Relaxed structures: InGaZnO4

In InGaZnO4, one Zn atom in 4 was replaced by Hf or Ta. All runs used one cell of 28 atoms, in which the atoms and the lattice relaxed.

InGaZnO4 (R3m), relaxed in r2SCAN+SOC (our DFT code):
{"group": "R3m", "cell": {"a": 3.31, "c": 25.764}, "sites": [["Ga", "3a", 0, 0, 0.4313], ["In", "3a", 0, 0, 0.2153], ["O", "3a", 0, 0, 0.0974], ["O", "3a", 0, 0, 0.3549], ["O", "3a", 0, 0, 0.507], ["O", "3a", 0, 0, 0.9232], ["Zn", "3a", 0, 0, 0.9996]]}

Hf substituting for Zn in InGaZnO4 (R3m), 1 in 4, relaxed in r2SCAN (our DFT code):
{"group": "R3m", "cell": {"a": 6.698, "c": 26.425}, "sites": [["Ga", "3a", 0, 0, 0.4309], ["Ga", "9b", 0.0052, 0.5026, 0.4364], ["Hf", "3a", 0, 0, 0.002], ["In", "3a", 0, 0, 0.2192], ["In", "9b", 0.0063, 0.5031, 0.2151], ["O", "3a", 0, 0, 0.0909], ["O", "3a", 0, 0, 0.3552], ["O", "3a", 0, 0, 0.5051], ["O", "3a", 0, 0, 0.9263], ["O", "9b", 0.0002, 0.5001, 0.3512], ["O", "9b", 0.1669, 0.3338, 0.8423], ["O", "9b", 0.1684, 0.3367, 0.2568], ["O", "9b", 0.1697, 0.3393, 0.4282], ["Zn", "9b", 0.006, 0.503, 0.9983]]}

Hf substituting for Zn in InGaZnO4 (R3m), 1 in 4, relaxed in PBEsol (our DFT code):
{"group": "R3m", "cell": {"a": 6.701, "c": 26.411}, "sites": [["Ga", "3a", 0, 0, 0.5692], ["Ga", "9b", 0.1691, 0.3383, 0.8969], ["Hf", "3a", 0, 0, 0.9981], ["In", "3a", 0, 0, 0.7806], ["In", "9b", 0.1698, 0.3397, 0.118], ["O", "3a", 0, 0, 0.0737], ["O", "3a", 0, 0, 0.4948], ["O", "3a", 0, 0, 0.6452], ["O", "3a", 0, 0, 0.9093], ["O", "9b", 0.0004, 0.5002, 0.4908], ["O", "9b", 0.0033, 0.5017, 0.0764], ["O", "9b", 0.0057, 0.5029, 0.9057], ["O", "9b", 0.1667, 0.3335, 0.9823], ["Zn", "9b", 0.1696, 0.3393, 0.3348]]}

Hf substituting for Zn in InGaZnO4 (R3m), 1 in 4, relaxed in r2SCAN+SOC (our DFT code):
{"group": "R3m", "cell": {"a": 6.698, "c": 26.424}, "sites": [["Ga", "3a", 0, 0, 0.5691], ["Ga", "9b", 0.1692, 0.3385, 0.8969], ["Hf", "3a", 0, 0, 0.998], ["In", "3a", 0, 0, 0.7808], ["In", "9b", 0.1698, 0.3396, 0.1182], ["O", "3a", 0, 0, 0.0737], ["O", "3a", 0, 0, 0.4949], ["O", "3a", 0, 0, 0.6448], ["O", "3a", 0, 0, 0.9091], ["O", "9b", 0.0004, 0.5002, 0.491], ["O", "9b", 0.0034, 0.5017, 0.0766], ["O", "9b", 0.006, 0.503, 0.9052], ["O", "9b", 0.1667, 0.3334, 0.9821], ["Zn", "9b", 0.1696, 0.3393, 0.335]]}

Hf substituting for Zn in InGaZnO4 (R3m), 1 in 4, relaxed in HSE06 (VASP):
{"group": "R3m", "cell": {"a": 6.709, "c": 26.484}, "sites": [["Ga", "3a", 0, 0, 0.431], ["Ga", "9b", 0.0052, 0.5026, 0.4368], ["Hf", "3a", 0, 0, 0.0022], ["In", "3a", 0, 0, 0.2189], ["In", "9b", 0.0062, 0.5031, 0.2153], ["O", "3a", 0, 0, 0.0907], ["O", "3a", 0, 0, 0.3555], ["O", "3a", 0, 0, 0.5052], ["O", "3a", 0, 0, 0.9268], ["O", "9b", 0.0002, 0.5001, 0.5092], ["O", "9b", 0.1676, 0.3351, 0.6842], ["O", "9b", 0.1681, 0.3362, 0.2562], ["O", "9b", 0.1701, 0.3401, 0.4283], ["Zn", "9b", 0.0059, 0.5029, 0.9981]]}

Ta substituting for Zn in InGaZnO4 (R3m), 1 in 4, relaxed in r2SCAN (our DFT code):
{"group": "R3m", "cell": {"a": 6.707, "c": 26.774}, "sites": [["Ga", "3a", 0, 0, 0.569], ["Ga", "9b", 0.169, 0.338, 0.8931], ["In", "3a", 0, 0, 0.7792], ["In", "9b", 0.1712, 0.3424, 0.1164], ["O", "3a", 0, 0, 0.07], ["O", "3a", 0, 0, 0.4949], ["O", "3a", 0, 0, 0.6448], ["O", "3a", 0, 0, 0.9134], ["O", "9b", 0.0021, 0.5011, 0.0755], ["O", "9b", 0.0108, 0.5054, 0.9078], ["O", "9b", 0.0112, 0.5056, 0.6559], ["O", "9b", 0.1675, 0.3351, 0.8221], ["Ta", "3a", 0, 0, 0.9978], ["Zn", "9b", 0.1716, 0.3433, 0.3347]]}

Ta substituting for Zn in InGaZnO4 (R3m), 1 in 4, relaxed in PBEsol (our DFT code):
{"group": "R3m", "cell": {"a": 6.712, "c": 26.724}, "sites": [["Ga", "3a", 0, 0, 0.5691], ["Ga", "9b", 0.169, 0.338, 0.8933], ["In", "3a", 0, 0, 0.7789], ["In", "9b", 0.1713, 0.3426, 0.1162], ["O", "3a", 0, 0, 0.07], ["O", "3a", 0, 0, 0.4948], ["O", "3a", 0, 0, 0.6451], ["O", "3a", 0, 0, 0.9135], ["O", "9b", 0.0026, 0.5013, 0.0752], ["O", "9b", 0.0108, 0.5054, 0.9088], ["O", "9b", 0.0114, 0.5057, 0.6558], ["O", "9b", 0.1675, 0.335, 0.8219], ["Ta", "3a", 0, 0, 0.9978], ["Zn", "9b", 0.1716, 0.3432, 0.3343]]}

Ta substituting for Zn in InGaZnO4 (R3m), 1 in 4, relaxed in r2SCAN+SOC (our DFT code):
{"group": "R3m", "cell": {"a": 6.706, "c": 26.77}, "sites": [["Ga", "3a", 0, 0, 0.431], ["Ga", "9b", 0.0047, 0.5023, 0.4402], ["In", "3a", 0, 0, 0.2208], ["In", "9b", 0.0089, 0.5045, 0.217], ["O", "3a", 0, 0, 0.0866], ["O", "3a", 0, 0, 0.3552], ["O", "3a", 0, 0, 0.5052], ["O", "3a", 0, 0, 0.93], ["O", "9b", 0.0017, 0.5009, 0.5112], ["O", "9b", 0.1677, 0.3354, 0.2578], ["O", "9b", 0.172, 0.3441, 0.4255], ["O", "9b", 0.1722, 0.3445, 0.6774], ["Ta", "3a", 0, 0, 0.0023], ["Zn", "9b", 0.0099, 0.505, 0.9986]]}

Ta substituting for Zn in InGaZnO4 (R3m), 1 in 4, relaxed in HSE06 (our DFT code):
{"group": "R3m", "cell": {"a": 6.707, "c": 26.919}, "sites": [["Ga", "3a", 0, 0, 0.4313], ["Ga", "9b", 0.0045, 0.5022, 0.4411], ["In", "3a", 0, 0, 0.2207], ["In", "9b", 0.0097, 0.5049, 0.2168], ["O", "3a", 0, 0, 0.0862], ["O", "3a", 0, 0, 0.3551], ["O", "3a", 0, 0, 0.5058], ["O", "3a", 0, 0, 0.9304], ["O", "9b", 0.0021, 0.501, 0.5118], ["O", "9b", 0.1675, 0.335, 0.2574], ["O", "9b", 0.1722, 0.3443, 0.4261], ["O", "9b", 0.1731, 0.3461, 0.6765], ["Ta", "3a", 0, 0, 0.0019], ["Zn", "9b", 0.0109, 0.5055, 0.998]]}
